Trigonal BeMg3Hg3Te7 from first principles

This crystal was modelled from BeCd3Hg3S7 (R3m; itself made from CdS by substitution) by replacing Cd by Mg, then replacing S by Te.

Method
VASP relaxed the cell in LDA, with PBE PAW potentials (Be, Mg, Te, Hg), a 450 eV cutoff, Gaussian smearing of 0.02 eV. A copy was also relaxed with the machine-learned potential SevenNet-0.

Computing times, on virtual CPUs of a shared server
Method | k-points | One run
LDA (VASP) | 6×6×6 | 4.6 min on 4 CPUs
SevenNet-0 | n/a | under 1 s on 1 CPU
One run is the wall time to compute the 14-atom cell from scratch, at fixed geometry with those k-points, plus any analysis of its bands, orbitals and charges, which differs between methods.

Spin-orbit coupling is left out of the properties listed below, though the crystal holds Hg and Te.

Structure
The crystal is trigonal, R3m (No. 160, hexagonal axes), with a = 4.454 Å, c = 76.850 Å. Its sites are Be 3a (0, 0, 0.5708); Te 3a (0, 0, 0.9620), 3a (0, 0, 0.2456), 3a (0, 0, 0.5394), 3a (0, 0, 0.8242), 3a (0, 0, 0.1091), 3a (0, 0, 0.3929), 3a (0, 0, 0.6781); Mg 3a (0, 0, 0.8601), 3a (0, 0, 0.1449), 3a (0, 0, 0.7140); Hg 3a (0, 0, 0.9980), 3a (0, 0, 0.2819), 3a (0, 0, 0.4290). Mg has 4 Te at 2.74 to 2.76 Å; Be has 4 Te at 2.41 to 2.65 Å; Hg has 4 Te at 2.76 to 2.79 Å.

Properties
Property | LDA | SevenNet-0
Band gap (eV) | 0.23 | n/a
Formation energy (eV/atom) | −0.420 | −0.479
Volume per atom (Å³) | 31.44 | 33.54
Bulk modulus (GPa) | n/a | 35

The LDA gap is so narrow that the bands may be crossed or inverted. Local-orbital PBEsol+D3(BJ) in the program SIESTA disagrees on the band gap, giving 0.56 eV.

Stability
At 0 K, SevenNet-0 finds no imaginary vibration in a supercell of 56 atoms.